Relaxed structures: SnPt2Sb2Te6

Biaxial strain was applied to SnPt2Sb2Te6 in the (0001) plane. Positive strain is tensile. Indices refer to the conventional cell of the ordered crystal (R3m). The atoms and the rest of the lattice relaxed, so that the only stress is the imposed one.

SnPt2Sb2Te6 (R3m), -1% biaxial strain in the (0001) plane, relaxed in rev-vdW-DF2 (VASP):
{"group": "R3m", "cell": {"a": 4.122, "c": 61.667}, "sites": [["Pt", "3a", 0, 0, 0.457], ["Pt", "3a", 0, 0, 0.7395], ["Sb", "3a", 0, 0, 0.1795], ["Sb", "3a", 0, 0, 0.9131], ["Sn", "3a", 0, 0, 0.6484], ["Te", "3a", 0, 0, 0.0103], ["Te", "3a", 0, 0, 0.0983], ["Te", "3a", 0, 0, 0.2775], ["Te", "3a", 0, 0, 0.3858], ["Te", "3a", 0, 0, 0.5462], ["Te", "3a", 0, 0, 0.8134]]}

SnPt2Sb2Te6 (R3m), -2% biaxial strain in the (0001) plane, relaxed in rev-vdW-DF2 (VASP):
{"group": "R3m", "cell": {"a": 4.08, "c": 62.541}, "sites": [["Pt", "3a", 0, 0, 0.4571], ["Pt", "3a", 0, 0, 0.7393], ["Sb", "3a", 0, 0, 0.1798], ["Sb", "3a", 0, 0, 0.9132], ["Sn", "3a", 0, 0, 0.6484], ["Te", "3a", 0, 0, 0.0102], ["Te", "3a", 0, 0, 0.0983], ["Te", "3a", 0, 0, 0.2775], ["Te", "3a", 0, 0, 0.3856], ["Te", "3a", 0, 0, 0.5462], ["Te", "3a", 0, 0, 0.8133]]}

SnPt2Sb2Te6 (R3m), -3% biaxial strain in the (0001) plane, relaxed in rev-vdW-DF2 (VASP):
{"group": "R3m", "cell": {"a": 4.038, "c": 63.325}, "sites": [["Pt", "3a", 0, 0, 0.4572], ["Pt", "3a", 0, 0, 0.7392], ["Sb", "3a", 0, 0, 0.18], ["Sb", "3a", 0, 0, 0.9133], ["Sn", "3a", 0, 0, 0.6484], ["Te", "3a", 0, 0, 0.0102], ["Te", "3a", 0, 0, 0.0982], ["Te", "3a", 0, 0, 0.2776], ["Te", "3a", 0, 0, 0.3853], ["Te", "3a", 0, 0, 0.5462], ["Te", "3a", 0, 0, 0.8133]]}

SnPt2Sb2Te6 (R3m), -3% biaxial strain in the (0001) plane, other dimensions held, relaxed in rev-vdW-DF2 (VASP):
{"group": "R3m", "cell": {"a": 4.038, "c": 60.769}, "sites": [["Pt", "3a", 0, 0, 0.4567], ["Pt", "3a", 0, 0, 0.7383], ["Sb", "3a", 0, 0, 0.18], ["Sb", "3a", 0, 0, 0.9139], ["Sn", "3a", 0, 0, 0.6481], ["Te", "3a", 0, 0, 0.0108], ["Te", "3a", 0, 0, 0.0975], ["Te", "3a", 0, 0, 0.2793], ["Te", "3a", 0, 0, 0.3837], ["Te", "3a", 0, 0, 0.547], ["Te", "3a", 0, 0, 0.8136]]}
